Relaxed structures: CoPd

One point defect at a time was put into CoPd: Co vacancy; Pd vacancy. The perfect cell has 32 atoms. Its lattice was held, and the atoms relaxed.

A neutral Co vacancy in CoPd (R-3m), 32-atom cell, spin-polarized, relaxed in PBEsol (VASP):
{"group": "R-3m", "cell": {"a": 10.55, "c": 12.682}, "sites": [["Co", "9e", 0, 0.5, 0], ["Co", "18f", 0, 0.2574, 0], ["Co", "18h", 0.0815, 0.1631, 0.6684], ["Pd", "3b", 0, 0, 0.5], ["Pd", "9d", 0, 0.5, 0.5], ["Pd", "18g", 0, 0.2494, 0.5], ["Pd", "18h", 0.0833, 0.1666, 0.1618]]}

A neutral Pd vacancy in CoPd (R-3m), 32-atom cell, spin-polarized, relaxed in PBEsol (VASP):
{"group": "R-3m", "cell": {"a": 10.55, "c": 12.682}, "sites": [["Co", "3b", 0, 0, 0.5], ["Co", "9d", 0, 0.5, 0.5], ["Co", "18g", 0, 0.2513, 0.5], ["Co", "18h", 0.0798, 0.1596, 0.1655], ["Pd", "9e", 0, 0.5, 0], ["Pd", "18f", 0, 0.2435, 0], ["Pd", "18h", 0.0841, 0.1683, 0.666]]}
